Relaxed structures: ZnTiF6

One point defect at a time was put into ZnTiF6: Zn-on-Ti antisite; Zn vacancy. The perfect cell has 32 atoms. Its lattice was held, and the atoms relaxed.

ZnTiF6 (Fm-3m), relaxed in LDA (SIESTA):
{"group": "Fm-3m", "cell": {"a": 7.667}, "sites": [["F", "24e", 0, 0, 0.2584], ["Ti", "4b", 0, 0, 0.5], ["Zn", "4a", 0, 0, 0]]}

A neutral Zn-on-Ti antisite in ZnTiF6 (Fm-3m), 32-atom cell, spin-polarized, relaxed in r2SCAN (VASP) (doubtful: a reported test of magnetic order or of stability may not show what is said of it):
{"group": "Pm-3m", "cell": {"a": 7.767}, "sites": [["F", "6e", 0, 0, 0.259], ["F", "6f", 0.2492, 0.5, 0.5], ["F", "12h", 0, 0.2415, 0.5], ["Ti", "3d", 0, 0, 0.5], ["Zn", "1a", 0, 0, 0], ["Zn", "1b", 0.5, 0.5, 0.5], ["Zn", "3c", 0, 0.5, 0.5]]}

A neutral Zn-on-Ti antisite in ZnTiF6 (Fm-3m), 32-atom cell, spin-polarized, relaxed in PBEsol (VASP) (doubtful: a reported test of magnetic order or of stability may not show what is said of it):
{"group": "Pm-3m", "cell": {"a": 7.769}, "sites": [["F", "6e", 0, 0, 0.2594], ["F", "6f", 0.2482, 0.5, 0.5], ["F", "12h", 0, 0.2409, 0.5], ["Ti", "3d", 0, 0, 0.5], ["Zn", "1a", 0, 0, 0], ["Zn", "1b", 0.5, 0.5, 0.5], ["Zn", "3c", 0, 0.5, 0.5]]}

A neutral Zn-on-Ti antisite in ZnTiF6 (Fm-3m), 32-atom cell, spin-polarized, relaxed in LDA (SIESTA) (doubtful):
{"group": "Pm-3m", "cell": {"a": 7.667}, "sites": [["F", "6e", 0, 0, 0.2585], ["F", "6f", 0.2486, 0.5, 0.5], ["F", "12h", 0, 0.2416, 0.5], ["Ti", "3d", 0, 0, 0.5], ["Zn", "1a", 0, 0, 0], ["Zn", "1b", 0.5, 0.5, 0.5], ["Zn", "3c", 0, 0.5, 0.5]]}

A neutral Zn vacancy in ZnTiF6 (Fm-3m), 32-atom cell, spin-polarized, relaxed in r2SCAN (VASP) (doubtful: a reported test of magnetic order or of stability may not show what is said of it):
{"group": "Pm-3m", "cell": {"a": 7.767}, "sites": [["F", "6e", 0, 0, 0.2632], ["F", "6f", 0.2589, 0.5, 0.5], ["F", "12h", 0, 0.2445, 0.5], ["Ti", "1b", 0.5, 0.5, 0.5], ["Ti", "3d", 0, 0, 0.5], ["Zn", "3c", 0, 0.5, 0.5]]}

A neutral Zn vacancy in ZnTiF6 (Fm-3m), 32-atom cell, spin-polarized, relaxed in PBEsol (VASP) (doubtful: a reported test of magnetic order or of stability may not show what is said of it):
{"group": "Pm-3m", "cell": {"a": 7.769}, "sites": [["F", "6e", 0, 0, 0.2638], ["F", "6f", 0.2594, 0.5, 0.5], ["F", "12h", 0, 0.2433, 0.5], ["Ti", "1b", 0.5, 0.5, 0.5], ["Ti", "3d", 0, 0, 0.5], ["Zn", "3c", 0, 0.5, 0.5]]}

A neutral Zn vacancy in ZnTiF6 (Fm-3m), 32-atom cell, spin-polarized, relaxed in LDA (SIESTA) (doubtful: a reported test of magnetic order or of stability may not show what is said of it):
{"group": "Pm-3m", "cell": {"a": 7.667}, "sites": [["F", "6e", 0, 0, 0.2606], ["F", "6f", 0.2585, 0.5, 0.5], ["F", "12h", 0, 0.2429, 0.5], ["Ti", "1b", 0.5, 0.5, 0.5], ["Ti", "3d", 0, 0, 0.5], ["Zn", "3c", 0, 0.5, 0.5]]}
